Relaxed structures: YPd8Ga4

In YPd8Ga4, one Ga atom in 8 was replaced by In, Sn or Hg. All runs used one cell of 26 atoms, in which the atoms and the lattice relaxed.

YPd8Ga4 (C2/m), relaxed in HSE06:
{"group": "C2/m", "cell": {"a": 10.275, "b": 8.79, "c": 5.338, "beta": 121.28}, "sites": [["Ga", "4e", 0.25, 0.25, 0], ["Ga", "4f", 0.25, 0.25, 0.5], ["Pd", "4g", 0, 0.3348, 0], ["Pd", "4h", 0, 0.2223, 0.5], ["Pd", "4i", 0.1653, 0.5, 0.6664], ["Pd", "4i", 0.2225, 0, 0.7218], ["Y", "2a", 0, 0, 0]]}

In substituting for Ga in YPd8Ga4 (C2/m), 1 in 8, relaxed in r2SCAN:
26
Lattice="-4.398 4.4146 -2.6774 -4.4044 -4.4077 -2.6555 -4.4313 4.388 8.043" pbc="T T T"
Pd -6.875 -0.035 -2.59
Pd -4.353 1.434 -2.629
Pd -8.852 1.955 -2.593
Ga -6.599 -2.214 -1.306
In -2.202 -2.204 -1.328
Ga -6.636 2.184 -1.269
Ga -2.199 2.207 -1.339
Y 0 0 0
Pd -2.985 0.057 0.024
Pd -4.425 2.457 0.008
Pd -6.381 4.401 0
Pd -5.853 -0.003 0.057
Pd -8.825 2.967 0.062
Ga -6.617 2.198 1.355
Pd -4.408 1.428 2.648
Pd -6.852 -0.006 2.711
Pd -8.809 1.938 2.702
Pd -10.249 4.338 2.686
Pd -7.381 4.398 2.653
Y -4.415 4.401 2.683
Ga -6.597 2.211 3.979
Ga -2.216 2.194 4.021
Ga -6.635 6.609 4.016
Pd -4.381 2.44 5.303
Pd -8.881 2.961 5.339
Pd -6.359 4.43 5.3

In substituting for Ga in YPd8Ga4 (C2/m), 1 in 8, relaxed in PBEsol (doubtful: it relaxed to a cell whose proportions differ from the given one's by over 8%):
26
Lattice="-4.3711 4.3875 -2.6558 -4.3763 -4.3787 -2.6327 -4.4066 4.3594 7.9797" pbc="T T T"
Pd -6.836 -0.034 -2.569
Pd -4.329 1.41 -2.608
Pd -8.797 1.941 -2.571
Ga -6.558 -2.2 -1.295
In -2.188 -2.189 -1.316
Ga -6.595 2.171 -1.261
Ga -2.186 2.194 -1.328
Y 0 0 0
Pd -2.983 0.053 0.025
Pd -4.397 2.444 0.01
Pd -6.338 4.373 0.002
Pd -5.802 -0.003 0.057
Pd -8.771 2.965 0.063
Ga -6.577 2.184 1.346
Pd -4.383 1.403 2.628
Pd -7.352 4.372 2.634
Pd -6.816 -0.005 2.689
Pd -8.757 1.924 2.681
Pd -10.171 4.315 2.666
Y -4.389 4.373 2.662
Ga -6.559 2.197 3.952
Ga -2.203 2.18 3.99
Ga -6.596 6.568 3.986
Pd -4.357 2.428 5.262
Pd -8.825 2.958 5.299
Pd -6.318 4.402 5.26

In substituting for Ga in YPd8Ga4 (C2/m), 1 in 8, relaxed in HSE06:
26
Lattice="-4.4011 4.4177 -2.6919 -4.4082 -4.412 -2.6707 -4.432 4.392 8.0843" pbc="T T T"
Pd -6.879 -0.037 -2.609
Pd -4.357 1.455 -2.646
Pd -8.86 1.958 -2.611
Ga -6.607 -2.216 -1.314
In -2.204 -2.206 -1.335
Ga -6.64 2.187 -1.282
Ga -2.201 2.209 -1.346
Y 0 0 0
Pd -2.968 0.056 0.022
Pd -4.43 2.454 0.008
Pd -6.391 4.403 -0.001
Pd -5.878 -0.004 0.052
Pd -8.83 2.948 0.057
Ga -6.621 2.199 1.361
Pd -6.85 -0.006 2.723
Pd -4.411 1.449 2.665
Pd -8.811 1.943 2.714
Pd -10.273 4.341 2.7
Pd -7.363 4.401 2.67
Y -4.417 4.405 2.696
Ga -6.602 2.211 4.004
Ga -2.216 2.196 4.042
Ga -6.634 6.613 4.036
Pd -4.381 2.44 5.333
Pd -6.363 4.434 5.33
Pd -8.885 2.943 5.368

Sn substituting for Ga in YPd8Ga4 (C2/m), 1 in 8, relaxed in r2SCAN:
26
Lattice="-4.3928 4.4098 -2.6844 -4.4103 -4.4129 -2.6608 -4.4209 4.3811 8.0523" pbc="T T T"
Pd -6.875 -0.042 -2.607
Pd -4.356 1.441 -2.648
Pd -8.845 1.946 -2.606
Ga -6.607 -2.218 -1.307
Sn -2.205 -2.206 -1.33
Ga -6.634 2.171 -1.254
Ga -2.196 2.205 -1.342
Pd -2.976 0.048 0.014
Y 0 0 0
Pd -4.417 2.445 0.009
Pd -6.371 4.394 -0.006
Pd -5.857 -0.009 0.05
Pd -8.818 2.957 0.052
Ga -6.612 2.189 1.354
Pd -6.853 -0.016 2.713
Pd -4.406 1.421 2.655
Pd -8.807 1.933 2.698
Pd -10.248 4.33 2.693
Pd -7.367 4.387 2.657
Y -4.407 4.395 2.684
Ga -6.59 2.207 3.961
Ga -2.21 2.191 4.026
Ga -6.617 6.596 4.014
Pd -4.379 2.432 5.313
Pd -6.349 4.42 5.314
Pd -8.868 2.937 5.355

Sn substituting for Ga in YPd8Ga4 (C2/m), 1 in 8, relaxed in PBEsol (doubtful: it relaxed to a cell whose proportions differ from the given one's by over 8%):
26
Lattice="-4.3659 4.3825 -2.6619 -4.3825 -4.3846 -2.6379 -4.3972 4.3533 7.9892" pbc="T T T"
Pd -6.834 -0.041 -2.584
Pd -4.333 1.416 -2.625
Pd -8.79 1.929 -2.583
Ga -6.565 -2.206 -1.296
Sn -2.191 -2.192 -1.319
Ga -2.183 2.191 -1.331
Ga -6.593 2.156 -1.242
Pd -2.974 0.043 0.016
Y 0 0 0
Pd -4.389 2.434 0.01
Pd -6.329 4.367 -0.004
Pd -5.805 -0.01 0.053
Pd -8.765 2.954 0.054
Ga -6.573 2.176 1.345
Pd -4.38 1.398 2.636
Pd -7.34 4.362 2.636
Pd -6.816 -0.016 2.693
Pd -8.757 1.917 2.679
Pd -10.171 4.308 2.673
Y -4.382 4.368 2.664
Ga -6.552 2.195 3.931
Ga -2.199 2.177 3.995
Ga -6.581 6.557 3.986
Pd -4.356 2.422 5.273
Pd -8.812 2.935 5.314
Pd -6.312 4.392 5.274

Sn substituting for Ga in YPd8Ga4 (C2/m), 1 in 8, relaxed in HSE06:
26
Lattice="-4.3959 4.4119 -2.7005 -4.415 -4.4182 -2.6793 -4.4145 4.3862 8.09" pbc="T T T"
Pd -4.449 -1.468 -2.711
Pd -4.362 1.462 -2.669
Pd -6.881 -0.044 -2.635
Pd -8.851 1.949 -2.633
Ga -2.198 2.206 -1.35
Ga -6.615 -2.22 -1.32
Sn -2.208 -2.209 -1.34
Ga -6.633 2.175 -1.273
Pd -5.883 -0.009 0.034
Pd -2.956 0.044 0.011
Y 0 0 0
Pd -4.421 2.438 0.006
Pd -8.819 2.936 0.038
Pd -6.379 4.396 -0.008
Ga -6.613 2.19 1.355
Pd -6.847 -0.016 2.718
Pd -4.407 1.444 2.672
Pd -8.804 1.942 2.704
Pd -10.269 4.336 2.699
Pd -7.343 4.389 2.676
Y -4.405 4.399 2.695
Ga -6.592 2.204 3.983
Ga -2.207 2.193 4.045
Ga -6.611 6.6 4.03
Pd -4.374 2.431 5.343
Pd -6.345 4.424 5.345

Hg substituting for Ga in YPd8Ga4 (C2/m), 1 in 8, relaxed in r2SCAN:
26
Lattice="-4.405 4.4277 -2.676 -4.3981 -4.3951 -2.6339 -4.4629 4.3764 8.0388" pbc="T T T"
Pd -4.482 -1.405 -2.686
Pd -8.884 1.968 -2.555
Pd -6.899 -0.033 -2.546
Hg -2.199 -2.198 -1.317
Ga -6.653 2.2 -1.288
Ga -2.203 2.214 -1.338
Y 0 0 0
Pd -3 0.094 0.026
Pd -4.456 2.461 -0.003
Pd -6.41 4.402 -0.006
Pd -5.862 0.007 0.084
Pd -8.842 2.978 0.096
Ga -11.053 2.214 1.378
Ga -6.633 2.204 1.364
Ga -2.213 2.195 1.351
Pd -4.424 1.431 2.633
Pd -7.404 4.402 2.645
Pd -6.856 0.007 2.735
Pd -8.81 1.948 2.732
Pd -10.266 4.315 2.703
Y -4.434 4.402 2.681
Ga -6.613 2.209 4.017
Ga -2.231 2.188 4.019
Pd -4.382 2.441 5.284
Pd -6.367 4.442 5.275
Pd -8.784 5.814 5.415

Hg substituting for Ga in YPd8Ga4 (C2/m), 1 in 8, relaxed in PBEsol (doubtful: it relaxed to a cell whose proportions differ from the given one's by over 8%):
26
Lattice="-4.378 4.4036 -2.6516 -4.37 -4.3677 -2.6059 -4.4396 4.3478 7.9642" pbc="T T T"
Pd -4.449 -1.377 -2.651
Pd -6.861 -0.03 -2.528
Pd -8.828 1.956 -2.534
Hg -2.185 -2.184 -1.303
Ga -6.61 2.189 -1.281
Ga -2.189 2.202 -1.326
Y 0 0 0
Pd -3 0.086 0.023
Pd -4.428 2.448 -0.002
Pd -6.365 4.377 -0.004
Pd -5.812 0.007 0.082
Pd -8.788 2.98 0.094
Ga -2.203 2.181 1.337
Ga -10.985 2.203 1.37
Ga -6.594 2.192 1.353
Pd -4.399 1.404 2.613
Pd -7.376 4.377 2.625
Pd -6.822 0.007 2.711
Pd -8.76 1.936 2.709
Pd -10.187 4.298 2.684
Y -4.409 4.376 2.656
Ga -6.577 2.194 3.987
Ga -2.22 2.174 3.982
Pd -4.36 2.428 5.241
Pd -6.326 4.414 5.234
Pd -8.739 5.761 5.358

Hg substituting for Ga in YPd8Ga4 (C2/m), 1 in 8, relaxed in HSE06:
26
Lattice="-4.4078 4.4277 -2.6918 -4.4012 -4.3971 -2.6523 -4.4627 4.3798 8.0868" pbc="T T T"
Pd -4.484 -1.428 -2.706
Pd -6.898 -0.036 -2.566
Pd -8.892 1.964 -2.577
Hg -2.201 -2.199 -1.326
Ga -6.653 2.203 -1.307
Ga -2.204 2.214 -1.346
Y 0 0 0
Pd -2.983 0.093 0.027
Pd -4.461 2.459 0
Pd -6.422 4.401 -0.004
Pd -5.885 0.006 0.079
Pd -8.846 2.957 0.087
Ga -11.055 2.215 1.383
Ga -6.636 2.205 1.371
Ga -2.217 2.196 1.359
Pd -6.85 0.009 2.747
Pd -4.426 1.453 2.655
Pd -8.811 1.952 2.743
Pd -10.289 4.317 2.716
Pd -7.387 4.404 2.664
Y -4.435 4.404 2.698
Ga -6.618 2.207 4.049
Ga -2.231 2.19 4.043
Pd -4.38 2.446 5.319
Pd -6.373 4.447 5.309
Pd -8.788 5.838 5.449
